Relaxed structures: Ti3CrN4

In Ti3CrN4, one Cr atom in 4 was replaced by Mo, W or Bi. All runs used one cell of 32 atoms, in which the atoms and the lattice relaxed.

Ti3CrN4 (Pm-3m), spin-polarized, relaxed in LAK (VASP):
{"group": "Pm-3m", "cell": {"a": 4.26}, "sites": [["Cr", "1a", 0, 0, 0], ["N", "1b", 0.5, 0.5, 0.5], ["N", "3d", 0, 0, 0.5], ["Ti", "3c", 0, 0.5, 0.5]]}

Mo substituting for Cr in Ti3CrN4 (Pm-3m), 1 in 4, spin-polarized, relaxed in PBEsol (VASP):
{"group": "Im-3m", "cell": {"a": 8.381}, "sites": [["Cr", "6b", 0, 0, 0.5], ["Mo", "2a", 0, 0, 0], ["N", "8c", 0.25, 0.25, 0.25], ["N", "12d", 0, 0.25, 0.5], ["N", "12e", 0, 0, 0.2577], ["Ti", "24h", 0, 0.2498, 0.2498]]}

W substituting for Cr in Ti3CrN4 (Pm-3m), 1 in 4, spin-polarized, relaxed in PBEsol (VASP):
32
Lattice="4.191 4.1909 -4.1906 4.1905 -4.1905 -4.1908 -4.1909 -4.191 -4.1906" pbc="T T T"
Ti 4.177 -2.083 -10.458
N 6.273 -2.09 -10.466
N 4.177 -4.186 -10.419
Ti 2.089 -6.273 -8.371
N 2.082 -4.186 -8.371
Cr 4.178 -4.186 -8.371
Ti 2.09 -2.099 -8.37
N 4.177 -2.09 -8.371
Ti 6.264 -2.098 -8.371
N 2.13 0.005 -8.37
Cr 4.177 0.006 -8.371
N 6.225 0.005 -8.37
W 8.368 0.006 -8.372
N -0.014 -4.186 -6.275
Ti 2.074 -4.186 -6.283
N 4.177 -4.186 -6.324
Ti -0.013 -2.099 -6.267
N 2.082 -2.09 -6.275
Ti 4.177 -2.083 -6.283
N 6.273 -2.09 -6.275
Ti 2.09 0.005 -6.267
N 4.177 0.005 -6.275
Ti 6.265 0.005 -6.267
Ti 4.177 2.093 -6.283
N 6.273 2.1 -6.275
N -0.013 -2.09 -4.18
Ti 2.075 -2.083 -4.18
N 4.178 -2.042 -4.18
N 2.082 0.005 -4.18
Cr 4.176 0.005 -4.181
N 4.177 2.053 -4.179
Ti 2.09 0.005 -2.092

Bi substituting for Cr in Ti3CrN4 (Pm-3m), 1 in 4, spin-polarized, relaxed in PBEsol (VASP):
{"group": "Im-3m", "cell": {"a": 8.498}, "sites": [["Bi", "2a", 0, 0, 0], ["Cr", "6b", 0, 0, 0.5], ["N", "8c", 0.25, 0.25, 0.25], ["N", "12d", 0, 0.25, 0.5], ["N", "12e", 0, 0, 0.2668], ["Ti", "24h", 0, 0.2581, 0.2581]]}

Bi substituting for Cr in Ti3CrN4 (Pm-3m), 1 in 4, spin-polarized, relaxed in LAK (VASP):
{"group": "Im-3m", "cell": {"a": 8.664}, "sites": [["Bi", "2a", 0, 0, 0], ["Cr", "6b", 0, 0, 0.5], ["N", "8c", 0.25, 0.25, 0.25], ["N", "12d", 0, 0.25, 0.5], ["N", "12e", 0, 0, 0.2655], ["Ti", "24h", 0, 0.2572, 0.2572]]}
